Relaxed structures: AgInTe2

A uniaxial stress strained AgInTe2 along [110]. Positive strain is tensile. The atoms and the rest of the lattice relaxed, so that the only stress is the imposed one.

AgInTe2 (I-42d), relaxed in PBEsol+D3(BJ) (VASP):
{"group": "I-42d", "cell": {"a": 6.353, "c": 12.608}, "sites": [["Ag", "4a", 0, 0, 0], ["In", "4b", 0, 0, 0.5], ["Te", "8d", 0.2404, 0.75, 0.125]]}

AgInTe2 (I-42d), relaxed in MS-PBEl (VASP):
{"group": "I-42d", "cell": {"a": 6.504, "c": 12.867}, "sites": [["Ag", "4a", 0, 0, 0], ["In", "4b", 0, 0, 0.5], ["Te", "8d", 0.2423, 0.75, 0.125]]}

AgInTe2 (I-42d), relaxed in AM05 (SIESTA):
{"group": "I-42d", "cell": {"a": 6.497, "c": 12.911}, "sites": [["Ag", "4a", 0, 0, 0], ["In", "4b", 0, 0, 0.5], ["Te", "8d", 0.2433, 0.75, 0.125]]}

AgInTe2 (I-42d), +0.75% uniaxial strain along [110], relaxed in HSE06 (our DFT code):
{"group": "Fdd2", "cell": {"a": 9.24, "b": 9.308, "c": 12.761}, "sites": [["Ag", "8a", 0, 0, 0.2505], ["In", "8a", 0, 0, 0.7502], ["Te", "16b", 0.0001, 0.2502, 0.3746]]}

AgInTe2 (I-42d), +0.75% uniaxial strain along [110], relaxed in PBEsol (our DFT code):
{"group": "Fdd2", "cell": {"a": 9.093, "b": 9.162, "c": 12.703}, "sites": [["Ag", "8a", 0, 0, 0.2505], ["In", "8a", 0, 0, 0.7503], ["Te", "16b", 0.0043, 0.2459, 0.3746]]}

AgInTe2 (I-42d), +0.75% uniaxial strain along [110], relaxed in r2SCAN (our DFT code):
{"group": "Fdd2", "cell": {"a": 9.221, "b": 9.289, "c": 12.767}, "sites": [["Ag", "8a", 0, 0, 0.2505], ["In", "8a", 0, 0, 0.7503], ["Te", "16b", 0.0015, 0.2488, 0.3746]]}

AgInTe2 (I-42d), +0.75% uniaxial strain along [110], relaxed in PBEsol+D3(BJ) (VASP):
{"group": "Fdd2", "cell": {"a": 8.985, "b": 9.052, "c": 12.538}, "sites": [["Ag", "8a", 0, 0, 0.2506], ["In", "8a", 0, 0, 0.7503], ["Te", "16b", 0.0048, 0.2455, 0.3746]]}

AgInTe2 (I-42d), +0.75% uniaxial strain along [110], relaxed in r2SCAN+rVV10 (our DFT code):
{"group": "Fdd2", "cell": {"a": 9.161, "b": 9.228, "c": 12.686}, "sites": [["Ag", "8a", 0, 0, 0.2506], ["In", "8a", 0, 0, 0.7502], ["Te", "16b", 0.0021, 0.2482, 0.3746]]}

AgInTe2 (I-42d), +1.5% uniaxial strain along [110], relaxed in HSE06 (our DFT code):
{"group": "Fdd2", "cell": {"a": 9.241, "b": 9.377, "c": 12.697}, "sites": [["Ag", "8a", 0, 0, 0.251], ["In", "8a", 0, 0, 0.7505], ["Te", "16b", 0, 0.2505, 0.3743]]}

AgInTe2 (I-42d), +1.5% uniaxial strain along [110], relaxed in PBEsol (our DFT code):
{"group": "Fdd2", "cell": {"a": 9.093, "b": 9.231, "c": 12.636}, "sites": [["Ag", "8a", 0, 0, 0.2509], ["In", "8a", 0, 0, 0.7507], ["Te", "16b", 0.0042, 0.2461, 0.3742]]}

AgInTe2 (I-42d), +1.5% uniaxial strain along [110], relaxed in r2SCAN (our DFT code):
{"group": "Fdd2", "cell": {"a": 9.222, "b": 9.358, "c": 12.699}, "sites": [["Ag", "8a", 0, 0, 0.251], ["In", "8a", 0, 0, 0.7505], ["Te", "16b", 0.0015, 0.2491, 0.3742]]}

AgInTe2 (I-42d), +1.5% uniaxial strain along [110], relaxed in PBEsol+D3(BJ) (VASP):
{"group": "Fdd2", "cell": {"a": 8.986, "b": 9.119, "c": 12.466}, "sites": [["Ag", "8a", 0, 0, 0.2511], ["In", "8a", 0, 0, 0.7506], ["Te", "16b", 0.0048, 0.2457, 0.3741]]}

AgInTe2 (I-42d), +1.5% uniaxial strain along [110], relaxed in r2SCAN+rVV10 (our DFT code):
{"group": "Fdd2", "cell": {"a": 9.162, "b": 9.297, "c": 12.615}, "sites": [["Ag", "8a", 0, 0, 0.2512], ["In", "8a", 0, 0, 0.7505], ["Te", "16b", 0.0021, 0.2485, 0.3742]]}

AgInTe2 (I-42d), +2.25% uniaxial strain along [110], relaxed in HSE06 (our DFT code):
{"group": "Fdd2", "cell": {"a": 9.243, "b": 9.447, "c": 12.632}, "sites": [["Ag", "8a", 0, 0, 0.2514], ["In", "8a", 0, 0, 0.7508], ["Te", "16b", 0, 0.2492, 0.8739]]}

AgInTe2 (I-42d), +2.25% uniaxial strain along [110], relaxed in PBEsol (our DFT code):
{"group": "Fdd2", "cell": {"a": 9.095, "b": 9.299, "c": 12.568}, "sites": [["Ag", "8a", 0, 0, 0.2513], ["In", "8a", 0, 0, 0.751], ["Te", "16b", 0.0042, 0.2462, 0.3738]]}

AgInTe2 (I-42d), +2.25% uniaxial strain along [110], relaxed in r2SCAN (our DFT code):
{"group": "Fdd2", "cell": {"a": 9.224, "b": 9.427, "c": 12.63}, "sites": [["Ag", "8a", 0, 0, 0.2514], ["In", "8a", 0, 0, 0.7508], ["Te", "16b", 0.0014, 0.2493, 0.3739]]}

AgInTe2 (I-42d), +2.25% uniaxial strain along [110], relaxed in PBEsol+D3(BJ) (VASP):
{"group": "Fdd2", "cell": {"a": 8.988, "b": 9.187, "c": 12.391}, "sites": [["Ag", "8a", 0, 0, 0.2516], ["In", "8a", 0, 0, 0.7509], ["Te", "16b", 0.0047, 0.2458, 0.3737]]}

AgInTe2 (I-42d), +2.25% uniaxial strain along [110], relaxed in r2SCAN+rVV10 (our DFT code):
{"group": "Fdd2", "cell": {"a": 9.165, "b": 9.365, "c": 12.542}, "sites": [["Ag", "8a", 0, 0, 0.2517], ["In", "8a", 0, 0, 0.7508], ["Te", "16b", 0.0021, 0.2488, 0.3738]]}

AgInTe2 (I-42d), +2.25% uniaxial strain along [110], relaxed in MS-PBEl (VASP):
{"group": "Fdd2", "cell": {"a": 9.198, "b": 9.404, "c": 12.684}, "sites": [["Ag", "8a", 0, 0, 0.2519], ["In", "8a", 0, 0, 0.7503], ["Te", "16b", 0.004, 0.2473, 0.3739]]}

AgInTe2 (I-42d), +2.25% uniaxial strain along [110], relaxed in AM05 (SIESTA):
{"group": "Fdd2", "cell": {"a": 9.184, "b": 9.394, "c": 12.727}, "sites": [["Ag", "8a", 0, 0, 0.2515], ["In", "8a", 0, 0, 0.7508], ["Te", "16b", 0.0033, 0.2475, 0.3739]]}

AgInTe2 (I-42d), +2.25% uniaxial strain along [110], other dimensions held, relaxed in HSE06 (our DFT code):
{"group": "Fdd2", "cell": {"a": 9.239, "b": 9.447, "c": 12.826}, "sites": [["Ag", "8a", 0, 0, 0.2513], ["In", "8a", 0, 0, 0.7508], ["Te", "16b", 0.0002, 0.2489, 0.8739]]}

AgInTe2 (I-42d), +2.25% uniaxial strain along [110], other dimensions held, relaxed in PBEsol (our DFT code):
{"group": "Fdd2", "cell": {"a": 9.094, "b": 9.299, "c": 12.768}, "sites": [["Ag", "8a", 0, 0, 0.2513], ["In", "8a", 0, 0, 0.7509], ["Te", "16b", 0.0042, 0.2463, 0.3739]]}

AgInTe2 (I-42d), +2.25% uniaxial strain along [110], other dimensions held, relaxed in r2SCAN (our DFT code):
{"group": "Fdd2", "cell": {"a": 9.22, "b": 9.427, "c": 12.835}, "sites": [["Ag", "8a", 0, 0, 0.2514], ["In", "8a", 0, 0, 0.7508], ["Te", "16b", 0.0013, 0.2495, 0.3739]]}

AgInTe2 (I-42d), +2.25% uniaxial strain along [110], other dimensions held, relaxed in PBEsol+D3(BJ) (VASP):
{"group": "Fdd2", "cell": {"a": 8.985, "b": 9.187, "c": 12.608}, "sites": [["Ag", "8a", 0, 0, 0.2516], ["In", "8a", 0, 0, 0.7508], ["Te", "16b", 0.0048, 0.2459, 0.3738]]}

AgInTe2 (I-42d), +2.25% uniaxial strain along [110], other dimensions held, relaxed in r2SCAN+rVV10 (our DFT code):
{"group": "Fdd2", "cell": {"a": 9.159, "b": 9.365, "c": 12.757}, "sites": [["Ag", "8a", 0, 0, 0.2517], ["In", "8a", 0, 0, 0.7507], ["Te", "16b", 0.002, 0.2489, 0.3738]]}
